Relaxed structures: InGa2Al5N8

One point defect at a time was put into InGa2Al5N8: N vacancy (site 2 of 6); N vacancy (site 3 of 6); Al vacancy (site 3 of 4). The perfect cell has 32 atoms. Its lattice was held, and the atoms relaxed.

A neutral N vacancy (site 2 of 6) in InGa2Al5N8 (Pmm2), 32-atom cell, spin-polarized, relaxed in r2SCAN:
31
Lattice="5.8913 0 0 -2.9457 0 -5.9235 0 8.3612 0" pbc="T T T"
N -0.038 1.951 -5.836
N 2.984 1.951 -5.836
N -0.039 6.416 -5.839
N 2.986 6.416 -5.839
Al -2.873 8.359 -5.828
Al -0.072 8.359 -5.828
N 1.473 0.011 -4.477
Al 1.473 6.319 -4.453
N -1.473 0.006 -4.359
Al 1.473 2.049 -4.44
Al -1.473 2.059 -4.375
Al -1.473 6.307 -4.392
N -1.473 4.179 -4.311
N 1.473 4.169 -4.314
N 0.043 6.345 -3.053
N 2.904 6.345 -3.053
N 0.027 2.03 -3.026
N 2.92 2.03 -3.026
Al -0.012 4.183 -2.981
Al 2.958 4.183 -2.981
Al 0.061 8.351 -3.039
Al 2.885 8.351 -3.039
N 1.473 4.183 -1.651
N 4.419 4.294 -1.654
N 1.473 0.002 -1.498
Ga 4.419 1.761 -1.509
Ga 1.473 2.05 -1.522
Ga 1.473 6.313 -1.524
Ga 4.419 6.417 -1.534
In -0.014 4.172 -0.032
In 2.96 4.172 -0.032

A neutral N vacancy (site 2 of 6) in InGa2Al5N8 (Pmm2), 32-atom cell, spin-polarized, relaxed in PBEsol:
31
Lattice="5.9001 0 0 -2.95 0 -5.93 0 8.3672 0" pbc="T T T"
N -0.037 1.952 -5.843
N 2.988 1.952 -5.843
N -0.036 6.419 -5.849
N 2.986 6.419 -5.849
Al -2.877 8.364 -5.838
Al -0.073 8.364 -5.838
N 1.475 0.008 -4.486
Al 1.475 6.321 -4.458
N -1.475 0.003 -4.365
Al 1.475 2.049 -4.449
Al -1.475 2.059 -4.383
Al -1.475 6.309 -4.395
N -1.475 4.185 -4.316
N 1.475 4.179 -4.314
N 0.038 6.351 -3.051
N 2.913 6.351 -3.051
N 0.028 2.031 -3.033
N 2.922 2.031 -3.033
Al -0.01 4.182 -2.982
Al 2.961 4.182 -2.982
Al 0.063 8.36 -3.043
Al 2.887 8.36 -3.043
N 1.475 4.186 -1.652
N 4.425 4.284 -1.652
N 1.475 0.002 -1.499
Ga 4.425 1.792 -1.511
Ga 1.475 2.053 -1.523
Ga 1.475 6.314 -1.524
Ga 4.425 6.416 -1.531
In -0.013 4.174 -0.03
In 2.964 4.174 -0.03

A neutral N vacancy (site 3 of 6) in InGa2Al5N8 (Pmm2), 32-atom cell, relaxed in r2SCAN:
31
Lattice="5.8913 0 0 -2.9457 0 -5.9235 0 8.3612 0" pbc="T T T"
Al 0 0.04 -5.886
In 2.946 4.175 -5.918
N 2.946 1.949 -5.839
N 0 6.398 -5.825
N 2.946 6.405 -5.816
N 0 1.952 -5.665
Al -1.535 2 -4.493
Al 1.535 2 -4.493
N -1.463 0.005 -4.361
N 1.463 0.005 -4.361
Al -1.484 6.359 -4.415
Al 1.484 6.359 -4.415
N -1.463 4.151 -4.278
N 1.463 4.151 -4.278
N 2.946 2.043 -3.022
Al 2.946 4.194 -2.98
Al 0 4.373 -2.982
N 0 6.317 -3.025
N 2.946 6.317 -3.014
Al 0 8.246 -2.959
Al 2.946 8.348 -2.957
Ga 1.328 2.027 -1.742
Ga 4.563 2.027 -1.742
N 1.464 4.242 -1.633
N 4.428 4.242 -1.633
Ga 1.514 6.321 -1.472
Ga 4.378 6.321 -1.472
N 1.47 8.335 -1.467
N 4.421 8.335 -1.467
In 2.946 4.1 -0.005
Al 0 8.358 -0.006

A neutral N vacancy (site 3 of 6) in InGa2Al5N8 (Pmm2), 32-atom cell, relaxed in PBEsol:
31
Lattice="5.9001 0 0 -2.95 0 -5.93 0 8.3672 0" pbc="T T T"
Al 0 0.037 -5.898
In 2.95 4.181 -5.924
N 2.95 1.955 -5.85
N 0 6.399 -5.829
N 2.95 6.406 -5.821
N 0 1.957 -5.691
Al -1.533 2.012 -4.496
Al 1.533 2.012 -4.496
N -1.465 0.01 -4.369
N 1.465 0.01 -4.369
Al -1.484 6.36 -4.419
Al 1.484 6.36 -4.419
N -1.464 4.142 -4.282
N 1.464 4.142 -4.282
N 2.95 2.049 -3.023
Al 2.95 4.193 -2.983
Al 0 4.364 -2.984
N 0 6.318 -3.032
N 2.95 6.315 -3.021
Al 0 8.259 -2.96
Al 2.95 8.358 -2.961
Ga 1.337 2.034 -1.724
Ga 4.563 2.034 -1.724
N 1.465 4.244 -1.635
N 4.435 4.244 -1.635
Ga 1.513 6.323 -1.477
Ga 4.387 6.323 -1.477
N 1.472 8.34 -1.47
N 4.428 8.34 -1.47
In 2.95 4.109 -0.008
Al 0 8.365 -0.001

A neutral Al vacancy (site 3 of 4) in InGa2Al5N8 (Pmm2), 32-atom cell, spin-polarized, relaxed in r2SCAN:
31
Lattice="5.8913 0 0 -2.9457 0 -5.9235 0 8.3612 0" pbc="T T T"
N 0.028 1.972 -5.874
N 2.917 1.972 -5.874
In -2.921 4.234 -5.875
In -0.024 4.234 -5.875
Al -2.909 8.355 -5.871
Al -0.037 8.355 -5.871
N -1.473 0.085 -4.437
Al -1.473 2.046 -4.396
Al 1.473 2.011 -4.407
Al 1.473 6.363 -4.415
N 1.473 8.354 -4.42
N -1.473 3.973 -4.267
N 1.473 4.17 -4.284
N 0.021 2.006 -2.992
N 2.925 2.006 -2.992
Al -0.014 4.234 -2.986
Al 2.959 4.234 -2.986
Al -0.035 8.325 -3.02
Al 2.981 8.325 -3.02
N 0.104 6.302 -2.944
N 2.842 6.302 -2.944
Ga 4.418 6.33 -1.662
N 1.473 4.136 -1.623
N 4.418 4.161 -1.632
N 1.473 0.017 -1.453
N 4.418 0.01 -1.546
Ga 1.473 2.035 -1.514
Ga 4.418 2.046 -1.502
Ga 1.473 6.371 -1.414
N 3.072 6.414 -0.058
N 5.765 6.414 -0.058

A neutral Al vacancy (site 3 of 4) in InGa2Al5N8 (Pmm2), 32-atom cell, spin-polarized, relaxed in PBEsol (doubtful):
31
Lattice="5.9001 0 0 -2.95 0 -5.93 0 8.3672 0" pbc="T T T"
N 0.027 1.978 -5.874
N 2.923 1.978 -5.874
In -2.923 4.242 -5.882
In -0.027 4.242 -5.882
Al -2.914 8.353 -5.879
Al -0.036 8.353 -5.879
N -1.475 0.083 -4.444
Al -1.475 2.047 -4.401
Al 1.475 2.021 -4.412
Al 1.475 6.354 -4.42
N 1.475 8.354 -4.429
N -1.475 3.979 -4.274
N 1.475 4.184 -4.287
N 0.024 2.011 -3.001
N 2.926 2.011 -3.001
Al -0.019 4.246 -2.987
Al 2.969 4.246 -2.987
Al -0.036 8.327 -3.022
Al 2.987 8.327 -3.022
N 0.101 6.304 -2.939
N 2.849 6.304 -2.939
N 1.475 4.127 -1.626
N 4.425 4.143 -1.631
Ga 4.425 6.344 -1.641
N 1.475 0.025 -1.462
N 4.425 0.027 -1.537
Ga 1.475 2.043 -1.52
Ga 4.425 2.051 -1.503
Ga 1.475 6.369 -1.421
N 3.078 6.411 -0.073
N 5.772 6.411 -0.073
